Relaxed structures: SrGe2P2

A uniaxial stress strained SrGe2P2 along [0001]. Positive strain is tensile. Indices refer to the conventional cell of the ordered crystal (R-3m). The atoms and the rest of the lattice relaxed, so that the only stress is the imposed one.

SrGe2P2 (R-3m), -1.5% uniaxial strain along [0001], relaxed in r2SCAN+rVV10 (VASP):
{"group": "R-3m", "cell": {"a": 3.888, "c": 24.775}, "sites": [["Ge", "6c", 0, 0, 0.2061], ["P", "6c", 0, 0, 0.4148], ["Sr", "3a", 0, 0, 0]]}

SrGe2P2 (R-3m), -1.5% uniaxial strain along [0001], relaxed in rev-vdW-DF2 (VASP):
{"group": "R-3m", "cell": {"a": 3.914, "c": 24.926}, "sites": [["Ge", "6c", 0, 0, 0.2067], ["P", "6c", 0, 0, 0.4135], ["Sr", "3a", 0, 0, 0]]}

SrGe2P2 (R-3m), -0.75% uniaxial strain along [0001], relaxed in r2SCAN+rVV10 (VASP):
{"group": "R-3m", "cell": {"a": 3.882, "c": 24.963}, "sites": [["Ge", "6c", 0, 0, 0.2063], ["P", "6c", 0, 0, 0.4147], ["Sr", "3a", 0, 0, 0]]}

SrGe2P2 (R-3m), -0.75% uniaxial strain along [0001], relaxed in rev-vdW-DF2 (VASP):
{"group": "R-3m", "cell": {"a": 3.908, "c": 25.115}, "sites": [["Ge", "6c", 0, 0, 0.207], ["P", "6c", 0, 0, 0.4134], ["Sr", "3a", 0, 0, 0]]}

SrGe2P2 (R-3m), +0.75% uniaxial strain along [0001], relaxed in r2SCAN+rVV10 (VASP):
{"group": "R-3m", "cell": {"a": 3.872, "c": 25.341}, "sites": [["Ge", "6c", 0, 0, 0.2069], ["P", "6c", 0, 0, 0.4144], ["Sr", "3a", 0, 0, 0]]}

SrGe2P2 (R-3m), +0.75% uniaxial strain along [0001], relaxed in rev-vdW-DF2 (VASP):
{"group": "R-3m", "cell": {"a": 3.897, "c": 25.495}, "sites": [["Ge", "6c", 0, 0, 0.2076], ["P", "6c", 0, 0, 0.4131], ["Sr", "3a", 0, 0, 0]]}

SrGe2P2 (R-3m), +1.5% uniaxial strain along [0001], relaxed in r2SCAN+rVV10 (VASP):
{"group": "R-3m", "cell": {"a": 3.867, "c": 25.529}, "sites": [["Ge", "6c", 0, 0, 0.2072], ["P", "6c", 0, 0, 0.4142], ["Sr", "3a", 0, 0, 0]]}

SrGe2P2 (R-3m), +1.5% uniaxial strain along [0001], relaxed in rev-vdW-DF2 (VASP):
{"group": "R-3m", "cell": {"a": 3.892, "c": 25.685}, "sites": [["Ge", "6c", 0, 0, 0.208], ["P", "6c", 0, 0, 0.4129], ["Sr", "3a", 0, 0, 0]]}

SrGe2P2 (R-3m), +1.5% uniaxial strain along [0001], other dimensions held, relaxed in r2SCAN+rVV10 (VASP):
{"group": "R-3m", "cell": {"a": 3.877, "c": 25.529}, "sites": [["Ge", "6c", 0, 0, 0.2073], ["P", "6c", 0, 0, 0.4142], ["Sr", "3a", 0, 0, 0]]}

SrGe2P2 (R-3m), +1.5% uniaxial strain along [0001], other dimensions held, relaxed in rev-vdW-DF2 (VASP):
{"group": "R-3m", "cell": {"a": 3.902, "c": 25.685}, "sites": [["Ge", "6c", 0, 0, 0.2081], ["P", "6c", 0, 0, 0.4128], ["Sr", "3a", 0, 0, 0]]}
